Relaxed structures: WTe2

In a sheet of WTe2, a fraction x of the Te atoms was replaced by Se. Every composition used one cell of 12 atoms with 8 of these sites, and the atoms and the in-plane lattice relaxed.

A sheet of W4Te5Se3, relaxed in PBEsol (VASP):
12
Lattice="6.8069 -0.006 0 -3.4086 5.9039 0 0 0 16.5107" pbc="T T F"
Te 3.398 1.962 6.349
Te 1.7 4.917 6.403
Se 0.001 1.961 6.625
Se -1.71 4.924 6.625
W 1.703 0.983 8.235
W 5.102 1.012 8.236
W -0.031 3.918 8.231
W 3.428 3.913 8.236
Se 3.396 1.961 9.84
Te 0.004 1.968 10.113
Te -1.702 4.923 10.113
Te 1.695 4.914 10.058

A sheet of W4Te3Se5, relaxed in PBEsol (VASP):
12
Lattice="6.6931 -0.0071 0 -3.3528 5.8071 0 0 0 16.4339" pbc="T T F"
Te 1.674 4.838 6.303
Se 3.348 1.933 6.532
Se -0.004 1.93 6.575
Se -1.683 4.839 6.575
W 1.694 0.978 8.194
W 4.997 0.973 8.198
W 3.341 3.841 8.198
W -0.003 3.87 8.194
Se 1.669 4.835 9.811
Se 3.341 1.929 9.855
Te 0 1.931 10.084
Te -1.68 4.842 10.084

A sheet of W4TeSe7, relaxed in PBEsol (VASP):
12
Lattice="6.5946 0 0 -3.2973 5.7111 0 0 0 16.357" pbc="T T F"
Se -0.005 1.901 6.486
Se 3.302 1.901 6.486
Se -1.649 4.759 6.521
Se 1.649 4.765 6.486
W 1.649 0.971 8.157
W 4.946 0.952 8.16
W 0.017 3.798 8.157
W 3.281 3.798 8.157
Se -0.001 1.903 9.825
Se 3.299 1.903 9.825
Se 1.649 4.761 9.825
Te -1.649 4.759 10.058
